Relaxed structures: WSeS

In WSeS, one S atom in 12 (site 1 of 2) was replaced by As or Sb. All runs used one cell of 36 atoms, in which the atoms and the lattice relaxed.

As substituting for S (site 1 of 2) in WSeS (P-6m2), 1 in 12, spin-polarized, relaxed in PBE+D3(BJ) (GPAW):
{"group": "P31m", "cell": {"a": 5.58, "c": 24.818}, "sites": [["As", "1a", 0, 0, 0.5466], ["S", "1a", 0, 0, 0.1966], ["S", "2b", "1/3", "2/3", 0.1966], ["S", "2b", "1/3", "2/3", 0.5541], ["S", "3c", 0, 0.6662, 0.313], ["S", "3c", 0, 0.6679, 0.438], ["Se", "1a", 0, 0, 0.0655], ["Se", "1a", 0, 0, 0.6835], ["Se", "2b", "1/3", "2/3", 0.0655], ["Se", "2b", "1/3", "2/3", 0.6854], ["Se", "3c", 0, 0.6666, 0.9437], ["Se", "3c", 0, 0.6669, 0.8062], ["W", "1a", 0, 0, 0.3753], ["W", "1a", 0, 0, 0.875], ["W", "2b", "1/3", "2/3", 0.3756], ["W", "2b", "1/3", "2/3", 0.875], ["W", "3c", 0, 0.664, 0.6155], ["W", "3c", 0, 0.6667, 0.1347]]}

Sb substituting for S (site 1 of 2) in WSeS (P-6m2), 1 in 12, spin-polarized, relaxed in PBE+D3(BJ) (GPAW):
{"group": "P31m", "cell": {"a": 5.583, "c": 25.121}, "sites": [["S", "1a", 0, 0, 0.8057], ["S", "2b", "1/3", "2/3", 0.4408], ["S", "2b", "1/3", "2/3", 0.8057], ["S", "3c", 0, 0.3334, 0.5662], ["S", "3c", 0, 0.3334, 0.6898], ["Sb", "1a", 0, 0, 0.4585], ["Se", "1a", 0, 0, 0.3136], ["Se", "1a", 0, 0, 0.9353], ["Se", "2b", "1/3", "2/3", 0.3103], ["Se", "2b", "1/3", "2/3", 0.9352], ["Se", "3c", 0, 0.3329, 0.1914], ["Se", "3c", 0, 0.3335, 0.0556], ["W", "1a", 0, 0, 0.1234], ["W", "1a", 0, 0, 0.628], ["W", "2b", "1/3", "2/3", 0.1235], ["W", "2b", "1/3", "2/3", 0.628], ["W", "3c", 0, 0.3333, 0.8669], ["W", "3c", 0, 0.3396, 0.3796]]}
